Relaxed structures: Ru2Cu3Al5

Films of Ru2Cu3Al5 with (100) faces were cut to different thicknesses. Each has the bulk's composition, and bare surfaces. Indices refer to the conventional cell of the ordered crystal (C2/m). On the cubic axes of the simpler crystal in which Cu and Ru aren't told apart, (100) is of the type {211}. The in-plane lattice was held at the bulk's, and all atoms relaxed.

The (100) surface of Ru2Cu3Al5 (C2/m), 6.1 Å film, relaxed in PBEsol:
10
Lattice="4.2018 0 0 0 5.1093 0 0 0 17.9025" pbc="T T F"
Al 2.101 5.074 6.491
Ru 2.101 2.527 6.788
Cu 0 1.01 7.394
Al 0 3.524 7.592
Al 2.101 1.602 8.951
Cu 2.101 4.157 8.951
Al 0 4.79 10.311
Cu 0 2.194 10.508
Ru 2.101 0.678 11.114
Al 2.101 3.24 11.412

The (100) surface of Ru2Cu3Al5 (C2/m), 12.1 Å film, relaxed in PBEsol:
20
Lattice="4.2018 0 0 0 5.1093 0 0 0 23.9659" pbc="T T F"
Al 2.101 5.038 6.532
Ru 2.101 2.493 6.758
Cu 0 0.944 7.545
Al 0 3.443 7.64
Al 2.101 1.596 8.967
Cu 2.101 4.133 8.996
Cu 0 2.425 10.249
Al 0 4.958 10.16
Ru 2.101 0.687 11.282
Al 2.101 3.265 11.417
Al 0 1.541 12.549
Ru 0 4.12 12.684
Cu 2.101 2.382 13.716
Al 2.101 4.958 13.806
Cu 0 0.674 14.97
Al 0 3.211 14.999
Al 2.101 1.364 16.326
Cu 2.101 3.862 16.421
Ru 0 2.314 17.208
Al 0 4.878 17.434

The (100) surface of Ru2Cu3Al5 (C2/m), 18.2 Å film, relaxed in PBEsol:
30
Lattice="4.2018 0 0 0 5.1093 0 0 0 30.0292" pbc="T T F"
Al 2.101 5.03 6.53
Ru 2.101 2.484 6.759
Cu 0 0.938 7.54
Al 0 3.436 7.642
Al 2.101 1.591 8.969
Cu 2.101 4.128 8.994
Al 0 4.945 10.164
Cu 0 2.41 10.251
Ru 2.101 0.675 11.281
Al 2.101 3.255 11.414
Al 0 1.522 12.559
Ru 0 4.098 12.675
Cu 2.101 2.384 13.717
Al 2.101 4.949 13.787
Cu 0 0.65 15.015
Al 0 3.205 15.015
Al 2.101 1.46 16.242
Cu 2.101 4.025 16.312
Ru 0 2.312 17.355
Al 0 4.887 17.471
Al 2.101 3.155 18.615
Ru 2.101 0.625 18.748
Cu 0 3.999 19.778
Al 0 1.464 19.865
Cu 2.101 2.281 21.035
Al 2.101 4.818 21.061
Al 0 2.974 22.387
Cu 0 0.362 22.489
Ru 2.101 3.925 23.27
Al 2.101 1.379 23.499
